Crystal record: LiInS2 (P3m1)

LiInS2 was modelled from LiInTe2 (P3m1; itself made from ZnTe by substitution) by replacing Te by S.

How was it computed?
We optimised the atoms and lattice with plane-wave PBEsol in VASP, keeping the symmetry. We then ran SCAN (GPAW) on the result. For comparison we relaxed it with the machine-learned potential PET-MAD-S 1.6.

Computing times, on virtual CPUs of a shared server
Method | k-points | One run
PBEsol (VASP) | 9×9×5 | not given
SCAN (GPAW) | 9×9×5 | 2 min on 2 CPUs
PET-MAD-S 1.6 | n/a | under 1 s on 1 CPU
One run is the wall time to compute the 4-atom cell from scratch, at fixed geometry with those k-points, plus any analysis of its bands, orbitals and charges, which differs between methods.

The formation energy's elemental references include the S8 molecule.

Where are the atoms?
The crystal is trigonal (P3m1). Its primitive cell in POSCAR format:
LiInS2
1.0
1.9875 -3.4425 0
-3.9751 0 0
0 0 -6.5445
Li In S
1 1 2
Direct
0.3333 0.6667 0.5318
0.6667 0.3333 0.969
0.6667 0.3333 0.6103
0.3333 0.6667 0.1389

Li has 4 S at 2.35 to 2.57 Å; In has 4 S at 2.35 to 2.55 Å.

What does the calculation predict?
Band gap (eV): PBEsol gives 0.64, SCAN gives 1.09
Formation energy (eV/atom): PBEsol gives −0.858, PET-MAD-S 1.6 gives −1.067
Volume per atom (Å³): PBEsol gives 22.39, PET-MAD-S 1.6 gives 22.86
Bulk modulus (GPa): PBEsol gives 37, PET-MAD-S 1.6 gives 37
Harmonic-mean electron mass (m_e): PBEsol gives 0.176
Harmonic-mean hole mass (m_e): PBEsol gives 0.79

In PBEsol the gap is direct; the valence edge is mainly S p; the conduction edge is mainly In s and S s.

What has been measured?
A sample of this composition has been made, with a cell that fits Pna21 (quoted by Fossier et al., 2004).

What is known of its stability?
At 0 K, PBEsol finds no imaginary vibration at the zone centre.